Crystal record: La4PAs3 (Cmmm)

The starting structure is a calculated one from the Alexandria database (agm006022110).

How was it computed?
We optimised the atoms and lattice with plane-wave r2SCAN in VASP, keeping the symmetry. For comparison we relaxed it with PBEsol (VASP) and the machine-learned potential SevenNet-l3i5.

Computing times, on virtual CPUs of a shared Intel Xeon server
Method | k-points | One run
r2SCAN (VASP) | 5×5×8 | 2.8 min on 6 CPUs
PBEsol (VASP) | 5×5×8 | 2.9 min on 2 CPUs
MGGAC (VASP) | 5×5×8 | 7.1 min on 1 CPU
HSE12s (VASP) | 3×3×5 | 5.8 min on 16 CPUs
HSE06 (VASP) | 6×6×8 | 36 min on 16 CPUs
SevenNet-l3i5 | n/a | under 1 s on 1 CPU
One run is the wall time to compute the 8-atom cell from scratch, at fixed geometry with those k-points, plus any analysis of its bands, orbitals and charges, which differs between methods. HSE06 (VASP) takes its exact exchange from every second k-point along each axis.

The formation energy's elemental references include orthorhombic P.

Where are the atoms?
The crystal is orthorhombic (Cmmm). Its primitive cell in JSON:
{"lattice_angstrom": [[4.3589, -6.163, 0.0], [4.3589, 6.163, 0.0], [0.0, 0.0, 4.3581]], "species": ["P", "As", "As", "As", "La", "La", "La", "La"], "fractional": [[0.0, 0.0, 0.5], [0.5, 0.5, 0.5], [0.0, 0.5, 0.0], [0.5, 0.0, 0.0], [0.2465, 0.2465, 0.0], [0.7535, 0.7535, 0.0], [0.7518, 0.2482, 0.5], [0.2482, 0.7518, 0.5]]}

What does the calculation predict?
Property | r2SCAN | PBEsol | SevenNet-l3i5
Band gap (eV) | 0.06 | 0.00 | n/a
Formation energy (eV/atom) | −1.850 | −1.543 | −1.607
Volume per atom (Å³) | 29.27 | 28.05 | 29.15
Bulk modulus (GPa) | n/a | n/a | 67

The r2SCAN gap is so narrow that the bands may be crossed or inverted. r2SCAN in the program GPAW has no result, as it didn't converge within the allowed steps. MS2 in the program GPAW has no result, as it didn't converge within the allowed steps.

What is known of its stability?
At 0 K, SevenNet-l3i5 finds no imaginary vibration in a supercell of 16 atoms.